Relaxed structures: GdNiO3

Films of GdNiO3 with (100) faces were cut to different thicknesses. Each has the bulk's composition, and bare surfaces. The in-plane lattice was held at the bulk's, and all atoms relaxed.

The (100) surface of GdNiO3 (Pnma), 5.5 Å film, spin-polarized, relaxed in PBEsol:
20
Lattice="7.4102 0 0 0 5.2016 0 0 0 17.9442" pbc="T T F"
O 3.849 4.209 6.679
O 7.266 4.209 6.679
Gd 1.853 5.027 7.444
Ni 3.758 2.71 7.696
Ni 7.358 2.71 7.696
O 5.558 2.227 7.763
O 1.853 2.879 7.771
Gd 5.558 5.075 7.864
O 0.255 1.082 8.524
O 3.45 1.082 8.524
O 3.96 3.683 9.421
O 7.156 3.683 9.421
Gd 1.853 2.474 10.081
Ni 0.053 0.109 10.248
Ni 3.652 0.109 10.248
O 5.558 0.279 10.173
O 1.853 4.828 10.181
Gd 5.558 2.426 10.501
O 0.144 1.608 11.265
O 3.561 1.608 11.265

The (100) surface of GdNiO3 (Pnma), 5.5 Å film, spin-polarized, relaxed in r2SCAN:
20
Lattice="7.4757 0 0 0 5.2479 0 0 0 17.9442" pbc="T T F"
O 3.885 4.251 6.688
O 7.328 4.251 6.688
Gd 1.869 5.069 7.447
O 5.607 2.242 7.743
Ni 3.788 2.732 7.696
Ni 7.426 2.732 7.696
O 1.869 2.894 7.721
Gd 5.607 5.115 7.862
O 0.269 1.101 8.559
O 3.469 1.101 8.559
O 4.007 3.725 9.385
O 7.207 3.725 9.385
Gd 1.869 2.491 10.082
Ni 0.05 0.108 10.249
Ni 3.688 0.108 10.249
O 5.607 0.27 10.224
O 1.869 4.866 10.201
Gd 5.607 2.445 10.497
O 0.147 1.627 11.257
O 3.591 1.627 11.257

The (100) surface of GdNiO3 (Pnma), 8.2 Å film, spin-polarized, relaxed in PBEsol:
30
Lattice="7.4102 0 0 0 5.2016 0 0 0 20.671" pbc="T T F"
O 3.861 4.124 6.687
O 7.254 4.124 6.687
O 5.558 2.046 7.407
Gd 1.853 4.962 7.364
O 1.853 2.771 7.629
Ni 3.81 2.581 7.653
Ni 7.305 2.581 7.653
Gd 5.558 5.017 7.907
O 0.307 0.976 8.662
O 3.399 0.976 8.662
O 4.023 3.621 9.302
O 7.092 3.621 9.302
Gd 1.853 2.454 9.914
Ni 0 0 10.335
Ni 3.705 0 10.335
O 5.558 0.473 10.297
O 1.853 4.728 10.374
Gd 5.558 2.748 10.757
O 0.318 1.58 11.369
O 3.387 1.58 11.369
O 4.012 4.225 12.009
O 7.104 4.225 12.009
Gd 1.853 0.185 12.764
O 5.558 2.431 13.042
Ni 0.105 2.621 13.018
Ni 3.6 2.621 13.018
Gd 5.558 0.24 13.307
O 1.853 3.156 13.264
O 0.156 1.078 13.984
O 3.549 1.078 13.984

The (100) surface of GdNiO3 (Pnma), 8.2 Å film, spin-polarized, relaxed in r2SCAN:
30
Lattice="7.4757 0 0 0 5.2479 0 0 0 20.671" pbc="T T F"
O 3.9 4.318 6.686
O 7.314 4.318 6.686
O 5.607 2.217 7.445
Gd 1.869 5.141 7.37
Ni 3.823 2.76 7.641
Ni 7.391 2.76 7.641
O 1.869 2.942 7.625
Gd 5.607 5.211 7.896
O 0.291 1.134 8.617
O 3.447 1.134 8.617
O 4.089 3.713 9.319
O 7.125 3.713 9.319
Gd 1.869 2.506 9.932
Ni 0 0 10.335
Ni 3.738 0 10.335
O 1.869 4.787 10.305
O 5.607 0.46 10.366
Gd 5.607 2.742 10.739
O 0.351 1.535 11.352
O 3.387 1.535 11.352
O 4.029 4.114 12.054
O 7.185 4.114 12.054
Gd 1.869 0.036 12.775
O 5.607 2.306 13.046
Ni 0.085 2.488 13.03
Ni 3.653 2.488 13.03
O 1.869 3.031 13.226
Gd 5.607 0.107 13.301
O 0.162 0.929 13.985
O 3.576 0.929 13.985

The (100) surface of GdNiO3 (Pnma), 10.9 Å film, spin-polarized, relaxed in PBEsol:
40
Lattice="7.4102 0 0 0 5.2016 0 0 0 23.3977" pbc="T T F"
O 3.847 4.186 6.689
O 7.268 4.186 6.689
O 5.558 2.113 7.389
Gd 1.853 5.016 7.411
O 1.853 2.821 7.649
Ni 3.81 2.641 7.656
Ni 7.306 2.641 7.656
Gd 5.558 5.075 7.866
O 0.307 1.053 8.678
O 3.398 1.053 8.678
O 4.029 3.67 9.304
O 7.086 3.67 9.304
Gd 1.853 2.488 9.932
O 5.558 0.526 10.171
Ni 3.749 0.046 10.336
Ni 7.366 0.046 10.336
O 1.853 4.79 10.33
Gd 5.558 2.72 10.764
O 0.335 1.638 11.453
O 3.37 1.638 11.453
O 4.04 4.239 11.944
O 7.075 4.239 11.944
Gd 1.853 0.12 12.634
O 5.558 2.189 13.068
Ni 0.044 2.647 13.061
Ni 3.661 2.647 13.061
O 1.853 3.126 13.227
Gd 5.558 5.089 13.465
O 0.324 1.069 14.094
O 3.381 1.069 14.094
O 4.012 3.654 14.719
O 7.104 3.654 14.719
Gd 1.853 2.474 15.532
Ni 0.105 0.04 15.742
Ni 3.6 0.04 15.742
O 5.558 0.22 15.749
Gd 5.558 2.415 15.987
O 1.853 4.714 16.008
O 0.142 1.586 16.709
O 3.563 1.586 16.709

The (100) surface of GdNiO3 (Pnma), 10.9 Å film, spin-polarized, relaxed in r2SCAN:
40
Lattice="7.4757 0 0 0 5.2479 0 0 0 23.3977" pbc="T T F"
O 3.885 4.279 6.675
O 7.328 4.279 6.675
O 5.607 2.185 7.417
Gd 1.869 5.108 7.366
Ni 3.821 2.725 7.643
Ni 7.392 2.725 7.643
O 1.869 2.915 7.643
Gd 5.607 5.174 7.855
O 0.305 1.102 8.627
O 3.433 1.102 8.627
O 4.087 3.675 9.316
O 7.126 3.675 9.316
Gd 1.869 2.489 9.949
O 5.607 0.472 10.2
Ni 3.758 0.006 10.306
Ni 7.456 0.006 10.306
O 1.869 4.79 10.305
Gd 5.607 2.684 10.742
O 0.332 1.543 11.404
O 3.406 1.543 11.404
O 4.07 4.167 11.994
O 7.144 4.167 11.994
Gd 1.869 0.06 12.656
O 5.607 2.166 13.093
Ni 0.02 2.63 13.091
Ni 3.718 2.63 13.091
O 1.869 3.096 13.198
Gd 5.607 5.113 13.449
O 0.35 1.051 14.082
O 3.388 1.051 14.082
O 4.043 3.726 14.771
O 7.17 3.726 14.771
Gd 1.869 2.55 15.543
Ni 0.083 0.101 15.755
Ni 3.655 0.101 15.755
O 5.607 0.291 15.755
Gd 5.607 2.484 16.032
O 1.869 4.809 15.981
O 0.148 1.655 16.723
O 3.59 1.655 16.723
